Relaxed structures: Zr2Mo3Si4

One point defect at a time was put into Zr2Mo3Si4: Mo vacancy (14-fold site); Ar interstitial. The perfect cell has 36 atoms. Its lattice was held, and the atoms relaxed.

A neutral Mo vacancy (14-fold site) in Zr2Mo3Si4 (P21/c), 36-atom cell, relaxed in r2SCAN:
{"group": "P-1", "cell": {"a": 7.7, "b": 9.428, "c": 9.428, "alpha": 91.25, "beta": 113.49, "gamma": 113.49}, "sites": [["Mo", "1b", 0, 0, 0.5], ["Mo", "1c", 0, 0.5, 0], ["Mo", "1g", 0, 0.5, 0.5], ["Mo", "2i", 0.2502, 0.6684, 0.8362], ["Mo", "2i", 0.2523, 0.3333, 0.6682], ["Mo", "2i", 0.2558, 0.8378, 0.1677], ["Mo", "2i", 0.2583, 0.1685, 0.3349], ["Si", "2i", 0.0001, 0.2387, 0.1154], ["Si", "2i", 0.0004, 0.1168, 0.7559], ["Si", "2i", 0.0009, 0.6227, 0.2501], ["Si", "2i", 0.0034, 0.2501, 0.3776], ["Si", "2i", 0.4144, 0.619, 0.6614], ["Si", "2i", 0.4144, 0.1192, 0.1572], ["Si", "2i", 0.416, 0.6595, 0.1199], ["Si", "2i", 0.4195, 0.1616, 0.618], ["Zr", "2i", 0.3044, 0.5191, 0.3492], ["Zr", "2i", 0.3047, 0.8523, 0.5225], ["Zr", "2i", 0.3083, 0.0235, 0.8497], ["Zr", "2i", 0.3097, 0.3527, 0.0192]]}

A neutral Mo vacancy (14-fold site) in Zr2Mo3Si4 (P21/c), 36-atom cell, relaxed in PBEsol:
{"group": "P-1", "cell": {"a": 7.653, "b": 9.383, "c": 9.383, "alpha": 91.19, "beta": 113.51, "gamma": 113.51}, "sites": [["Mo", "1b", 0, 0, 0.5], ["Mo", "1c", 0, 0.5, 0], ["Mo", "1g", 0, 0.5, 0.5], ["Mo", "2i", 0.2501, 0.6692, 0.8365], ["Mo", "2i", 0.2515, 0.3326, 0.6682], ["Mo", "2i", 0.2558, 0.8374, 0.1679], ["Mo", "2i", 0.2583, 0.168, 0.3349], ["Si", "2i", 0.0013, 0.2378, 0.1147], ["Si", "2i", 0.0019, 0.6222, 0.2505], ["Si", "2i", 0.0019, 0.1163, 0.7578], ["Si", "2i", 0.0024, 0.2496, 0.3779], ["Si", "2i", 0.4119, 0.1185, 0.1554], ["Si", "2i", 0.4139, 0.6185, 0.6609], ["Si", "2i", 0.4157, 0.6587, 0.1197], ["Si", "2i", 0.4193, 0.1611, 0.6175], ["Zr", "2i", 0.3054, 0.5185, 0.3494], ["Zr", "2i", 0.3059, 0.8524, 0.5222], ["Zr", "2i", 0.3105, 0.0229, 0.8497], ["Zr", "2i", 0.3112, 0.3533, 0.0192]]}

A neutral Ar interstitial in Zr2Mo3Si4 (P21/c), 36-atom cell, relaxed in r2SCAN:
37
Lattice="-4.5263 0 -6.2294 2.1744 6.7393 -6.2249 2.1744 -6.7393 -6.2249" pbc="T T T"
Si -0.926 -0.841 -16.431
Mo -0.056 -1.069 -14.099
Si -1.983 -2.596 -13.271
Si 1.857 0.299 -13.322
Zr -0.205 2.245 -12.844
Mo -2.353 -0.055 -12.431
Zr 2.13 -2.175 -12.037
Si 0.113 -0.263 -11.748
Mo -1.151 -2.408 -11.057
Mo 2.055 1.123 -10.913
Mo -1.197 4.48 -10.916
Si 0.772 -3.634 -10.167
Si 0.801 3.131 -10.2
Zr -1.352 1.523 -9.906
Zr -1.236 -5.601 -9.743
Mo -3.411 -3.3 -9.359
Mo -3.404 3.382 -9.355
Ar -0.851 -0.709 -9.262
Zr 1.429 -1.246 -8.856
Zr 1.039 5.603 -8.923
Si 2.983 0.916 -8.553
Si -3.688 0.847 -8.519
Si -1.004 -3.208 -8.448
Si -0.929 3.693 -8.447
Mo 1.005 -4.515 -7.788
Mo 0.961 2.19 -7.845
Mo -2.385 -1.145 -7.487
Si 2.374 4.205 -7.052
Si -0.274 0.27 -6.851
Zr -2.285 2.18 -6.611
Mo 2.152 6.71 -6.256
Zr -0.031 -2.311 -5.904
Si 1.757 2.519 -5.513
Si 1.873 -4.302 -5.433
Si -2.023 -0.29 -5.248
Mo -0.122 1.141 -4.56
Si 1.243 -0.931 -4.012

A neutral Ar interstitial in Zr2Mo3Si4 (P21/c), 36-atom cell, relaxed in PBEsol:
37
Lattice="-4.494 0 -6.195 2.1679 6.7029 -6.197 2.1679 -6.7029 -6.197" pbc="T T T"
Si -0.909 -0.841 -16.349
Si -1.508 0.914 -14.696
Mo -0.05 -1.07 -14.011
Si 1.859 0.299 -13.258
Si -1.968 -2.571 -13.215
Zr -0.184 2.235 -12.767
Mo -2.323 -0.051 -12.369
Zr 2.125 -2.17 -11.988
Si 0.124 -0.259 -11.659
Mo -1.133 -2.389 -11
Mo 2.057 1.117 -10.854
Mo -1.183 4.459 -10.868
Si 0.813 3.127 -10.161
Si 0.788 -3.616 -10.129
Zr -1.308 1.506 -9.845
Zr -1.213 -5.572 -9.69
Mo -3.38 -3.291 -9.31
Mo -3.372 3.365 -9.311
Ar -0.874 -0.729 -9.218
Zr 1.036 5.584 -8.885
Zr 1.405 -1.218 -8.831
Si -3.65 0.851 -8.471
Si -0.994 -3.19 -8.402
Si -0.916 3.677 -8.402
Mo 1.012 -4.486 -7.758
Mo 0.965 2.176 -7.814
Mo -2.372 -1.147 -7.455
Si 2.354 4.182 -7.028
Si -0.268 0.263 -6.848
Zr -2.261 2.173 -6.575
Mo 2.144 6.679 -6.224
Zr -0.025 -2.299 -5.887
Si 1.762 2.496 -5.482
Si 1.872 -4.283 -5.404
Si -2.006 -0.285 -5.219
Mo -0.103 1.128 -4.545
Si 1.234 -0.939 -3.996
